Relaxed structures: CsSnI2Br

Biaxial strain was applied to CsSnI2Br in the (001) plane. Positive strain is tensile. The atoms and the rest of the lattice relaxed, so that the only stress is the imposed one.

CsSnI2Br (P4/mmm), unstable to distortion according to a learned potential, relaxed in LDA (GPAW):
{"group": "P4/mmm", "cell": {"a": 6.072, "c": 5.64}, "sites": [["Br", "1b", 0, 0, 0.5], ["Cs", "1d", 0.5, 0.5, 0.5], ["I", "2f", 0, 0.5, 0], ["Sn", "1a", 0, 0, 0]]}

CsSnI2Br (P4/mmm), +0.8% biaxial strain in the (001) plane, relaxed in LDA (GPAW):
{"group": "P4/mmm", "cell": {"a": 6.12, "c": 5.629}, "sites": [["Br", "1b", 0, 0, 0.5], ["Cs", "1d", 0.5, 0.5, 0.5], ["I", "2f", 0, 0.5, 0], ["Sn", "1a", 0, 0, 0]]}

CsSnI2Br (P4/mmm), +1.6% biaxial strain in the (001) plane, relaxed in LDA (GPAW):
{"group": "P4/mmm", "cell": {"a": 6.169, "c": 5.618}, "sites": [["Br", "1b", 0, 0, 0.5], ["Cs", "1d", 0.5, 0.5, 0.5], ["I", "2f", 0, 0.5, 0], ["Sn", "1a", 0, 0, 0]]}

CsSnI2Br (P4/mmm), +2.4% biaxial strain in the (001) plane, relaxed in LDA (GPAW):
{"group": "P4/mmm", "cell": {"a": 6.218, "c": 5.613}, "sites": [["Br", "1b", 0, 0, 0.5], ["Cs", "1d", 0.5, 0.5, 0.5], ["I", "2f", 0, 0.5, 0], ["Sn", "1a", 0, 0, 0]]}

CsSnI2Br (P4/mmm), +2.4% biaxial strain in the (001) plane, other dimensions held, relaxed in LDA (GPAW):
{"group": "P4/mmm", "cell": {"a": 6.218, "c": 5.64}, "sites": [["Br", "1b", 0, 0, 0.5], ["Cs", "1d", 0.5, 0.5, 0.5], ["I", "2f", 0, 0.5, 0], ["Sn", "1a", 0, 0, 0]]}
